Relaxed structures: Pb2STe

Hydrostatic pressure was applied to Pb2STe. The atoms and the lattice relaxed at each pressure.

Pb2STe (P4/nmm), unstable to distortion according to a learned potential, relaxed in r2SCAN (VASP):
{"group": "P4/nmm", "origin": 2, "cell": {"a": 4.452, "c": 12.5}, "sites": [["Pb", "2c", 0.25, 0.25, 0.1149], ["Pb", "2c", 0.25, 0.25, 0.6432], ["S", "2c", 0.25, 0.25, 0.8805], ["Te", "2c", 0.25, 0.25, 0.3743]]}

Pb2STe (P4/nmm), unstable to distortion according to a learned potential, relaxed in PBEsol (GPAW):
{"group": "P4/nmm", "origin": 2, "cell": {"a": 4.382, "c": 12.318}, "sites": [["Pb", "2c", 0.25, 0.25, 0.116], ["Pb", "2c", 0.25, 0.25, 0.6433], ["S", "2c", 0.25, 0.25, 0.8802], ["Te", "2c", 0.25, 0.25, 0.3761]]}

Pb2STe (P4/nmm), at 1.5 GPa, relaxed in r2SCAN (VASP):
{"group": "P4/nmm", "origin": 2, "cell": {"a": 4.408, "c": 12.379}, "sites": [["Pb", "2c", 0.25, 0.25, 0.1156], ["Pb", "2c", 0.25, 0.25, 0.6429], ["S", "2c", 0.25, 0.25, 0.8803], ["Te", "2c", 0.25, 0.25, 0.3754]]}

Pb2STe (P4/nmm), at 1.5 GPa, relaxed in PBEsol (GPAW):
{"group": "P4/nmm", "origin": 2, "cell": {"a": 4.336, "c": 12.216}, "sites": [["Pb", "2c", 0.25, 0.25, 0.1168], ["Pb", "2c", 0.25, 0.25, 0.6444], ["S", "2c", 0.25, 0.25, 0.8815], ["Te", "2c", 0.25, 0.25, 0.3789]]}

Pb2STe (P4/nmm), at 3 GPa, relaxed in r2SCAN (VASP):
{"group": "P4/nmm", "origin": 2, "cell": {"a": 4.369, "c": 12.274}, "sites": [["Pb", "2c", 0.25, 0.25, 0.1161], ["Pb", "2c", 0.25, 0.25, 0.6429], ["S", "2c", 0.25, 0.25, 0.8803], ["Te", "2c", 0.25, 0.25, 0.3763]]}

Pb2STe (P4/nmm), at 3 GPa, relaxed in PBEsol (GPAW):
{"group": "P4/nmm", "origin": 2, "cell": {"a": 4.296, "c": 12.119}, "sites": [["Pb", "2c", 0.25, 0.25, 0.1171], ["Pb", "2c", 0.25, 0.25, 0.6451], ["S", "2c", 0.25, 0.25, 0.8814], ["Te", "2c", 0.25, 0.25, 0.3799]]}

Pb2STe (P4/nmm), at 4.5 GPa, relaxed in r2SCAN (VASP):
{"group": "P4/nmm", "origin": 2, "cell": {"a": 4.334, "c": 12.18}, "sites": [["Pb", "2c", 0.25, 0.25, 0.1166], ["Pb", "2c", 0.25, 0.25, 0.6431], ["S", "2c", 0.25, 0.25, 0.8804], ["Te", "2c", 0.25, 0.25, 0.3772]]}

Pb2STe (P4/nmm), at 4.5 GPa, relaxed in PBEsol (GPAW):
{"group": "P4/nmm", "origin": 2, "cell": {"a": 4.262, "c": 12.032}, "sites": [["Pb", "2c", 0.25, 0.25, 0.1178], ["Pb", "2c", 0.25, 0.25, 0.6458], ["S", "2c", 0.25, 0.25, 0.8814], ["Te", "2c", 0.25, 0.25, 0.3805]]}
